Relaxed structures: InB3N4

In InB3N4, every B atom was replaced by P or Ga. Each began in the structure of InB3N4, and the atoms and the lattice relaxed within its symmetry.

InB3N4 (Cm), relaxed in PBEsol (VASP):
{"group": "Cm", "cell": {"a": 6.601, "b": 2.631, "c": 9.631, "beta": 102.25}, "sites": [["B", "2a", 0.0031, 0, 0.0016], ["B", "2a", 0.0531, 0.5, 0.2316], ["B", "2a", 0.4608, 0, 0.7739], ["In", "2a", 0.4184, 0.5, 0.4846], ["N", "2a", 0.0358, 0, 0.1564], ["N", "2a", 0.0962, 0.5, 0.3867], ["N", "2a", 0.449, 0.5, 0.7037], ["N", "2a", 0.4891, 0, 0.9289]]}

InB3N4 (Cm), relaxed in r2SCAN-L (VASP):
{"group": "Cm", "cell": {"a": 6.648, "b": 2.634, "c": 9.662, "beta": 102.83}, "sites": [["B", "2a", 0.0014, 0, 0.0017], ["B", "2a", 0.0527, 0.5, 0.2314], ["B", "2a", 0.4603, 0, 0.7744], ["In", "2a", 0.422, 0.5, 0.4845], ["N", "2a", 0.0345, 0, 0.1561], ["N", "2a", 0.0982, 0.5, 0.3863], ["N", "2a", 0.4489, 0.5, 0.7041], ["N", "2a", 0.4874, 0, 0.929]]}

InB3N4 (Cm), relaxed in AM05 (SIESTA):
{"group": "Cm", "cell": {"a": 6.661, "b": 2.644, "c": 9.653, "beta": 101.15}, "sites": [["B", "2a", 0.0042, 0, 0.0016], ["B", "2a", 0.055, 0.5, 0.2314], ["B", "2a", 0.4599, 0, 0.7739], ["In", "2a", 0.4146, 0.5, 0.4843], ["N", "2a", 0.0379, 0, 0.1566], ["N", "2a", 0.0969, 0.5, 0.387], ["N", "2a", 0.4474, 0.5, 0.7035], ["N", "2a", 0.4895, 0, 0.9291]]}

InP3N4 (Cm), unstable to distortion according to a learned potential, relaxed in r2SCAN (VASP) (doubtful: it relaxed to a cell whose proportions differ from the given one's by over 8%):
{"group": "Cm", "cell": {"a": 7.892, "b": 2.783, "c": 11.125, "beta": 105.84}, "sites": [["In", "2a", 0.3026, 0.5, 0.4633], ["N", "2a", 0.0168, 0.5, 0.3485], ["N", "2a", 0.0522, 0.5, 0.9366], ["N", "2a", 0.1579, 0, 0.7661], ["N", "2a", 0.4496, 0.5, 0.1178], ["P", "2a", 0.1888, 0.5, 0.8403], ["P", "2a", 0.3869, 0, 0.2166], ["P", "2a", 0.4505, 0.5, 0.9783]]}

InP3N4 (Cm), unstable to distortion according to a learned potential, relaxed in r2SCAN-L (VASP):
{"group": "Cm", "cell": {"a": 7.928, "b": 2.799, "c": 11.118, "beta": 105.87}, "sites": [["In", "2a", 0.2977, 0.5, 0.4694], ["N", "2a", 0.0174, 0.5, 0.3501], ["N", "2a", 0.0522, 0.5, 0.9339], ["N", "2a", 0.1578, 0, 0.763], ["N", "2a", 0.4526, 0.5, 0.1173], ["P", "2a", 0.1891, 0.5, 0.8377], ["P", "2a", 0.3869, 0, 0.2188], ["P", "2a", 0.4517, 0.5, 0.9774]]}

InP3N4 (Cm), unstable to distortion according to a learned potential, relaxed in AM05 (SIESTA):
{"group": "Cm", "cell": {"a": 8.029, "b": 2.757, "c": 10.539, "beta": 109.55}, "sites": [["In", "2a", 0.3423, 0.5, 0.4772], ["N", "2a", 0.0232, 0.5, 0.372], ["N", "2a", 0.0495, 0.5, 0.9342], ["N", "2a", 0.1258, 0, 0.7362], ["N", "2a", 0.4621, 0.5, 0.1307], ["P", "2a", 0.1731, 0.5, 0.8273], ["P", "2a", 0.3909, 0, 0.2186], ["P", "2a", 0.4384, 0.5, 0.9713]]}

InGa3N4 (R3m), relaxed in PBEsol (VASP):
{"group": "R3m", "cell": {"a": 3.261, "c": 32.205}, "sites": [["Ga", "3a", 0, 0, 0.1131], ["Ga", "3a", 0, 0, 0.3666], ["Ga", "3a", 0, 0, 0.8596], ["In", "3a", 0, 0, 0.6128], ["N", "3a", 0, 0, 0.0527], ["N", "3a", 0, 0, 0.3071], ["N", "3a", 0, 0, 0.5456], ["N", "3a", 0, 0, 0.7992]]}

InGa3N4 (R3m), relaxed in r2SCAN-L (VASP):
{"group": "R3m", "cell": {"a": 3.277, "c": 32.35}, "sites": [["Ga", "3a", 0, 0, 0.1131], ["Ga", "3a", 0, 0, 0.3666], ["Ga", "3a", 0, 0, 0.8595], ["In", "3a", 0, 0, 0.6129], ["N", "3a", 0, 0, 0.0528], ["N", "3a", 0, 0, 0.3072], ["N", "3a", 0, 0, 0.5455], ["N", "3a", 0, 0, 0.7992]]}

InGa3N4 (R3m), relaxed in AM05 (SIESTA):
{"group": "R3m", "cell": {"a": 3.279, "c": 32.381}, "sites": [["Ga", "3a", 0, 0, 0.1131], ["Ga", "3a", 0, 0, 0.3668], ["Ga", "3a", 0, 0, 0.8595], ["In", "3a", 0, 0, 0.6128], ["N", "3a", 0, 0, 0.0528], ["N", "3a", 0, 0, 0.3072], ["N", "3a", 0, 0, 0.5455], ["N", "3a", 0, 0, 0.7991]]}
